Relaxed structures: MoSe2

In MoSe2, a fraction x of the Se atoms was replaced by S. Every composition used one cell of 9 atoms with 6 of these sites, and the atoms and the lattice relaxed.

MoSe2 (Cm), relaxed in PBE+D3(BJ) (VASP):
{"group": "Cm", "cell": {"a": 5.688, "b": 3.284, "c": 6.605, "beta": 106.67}, "sites": [["Mo", "2a", 0.3332, 0, 0.9995], ["Se", "2a", 0.0785, 0.5, 0.7354], ["Se", "2a", 0.2546, 0.5, 0.2641]]}

Mo3Se5S (Cm), relaxed in PBE+D3(BJ) (VASP):
{"group": "Cm", "cell": {"a": 5.647, "b": 9.78, "c": 6.558, "beta": 106.58}, "sites": [["Mo", "2a", 0.1696, 0.5, 0.9954], ["Mo", "4b", 0.1633, 0.1644, 0.9967], ["S", "2a", 0.419, 0.5, 0.7549], ["Se", "2a", 0.0881, 0, 0.2691], ["Se", "4b", 0.0875, 0.3338, 0.2624], ["Se", "4b", 0.4103, 0.167, 0.7297]]}

MoS2 (Cm), relaxed in PBE+D3(BJ) (VASP):
{"group": "Cm", "cell": {"a": 5.459, "b": 3.152, "c": 6.256, "beta": 106.89}, "sites": [["Mo", "2a", 0.3332, 0, 0.9996], ["S", "2a", 0.0796, 0.5, 0.7386], ["S", "2a", 0.2535, 0.5, 0.2608]]}
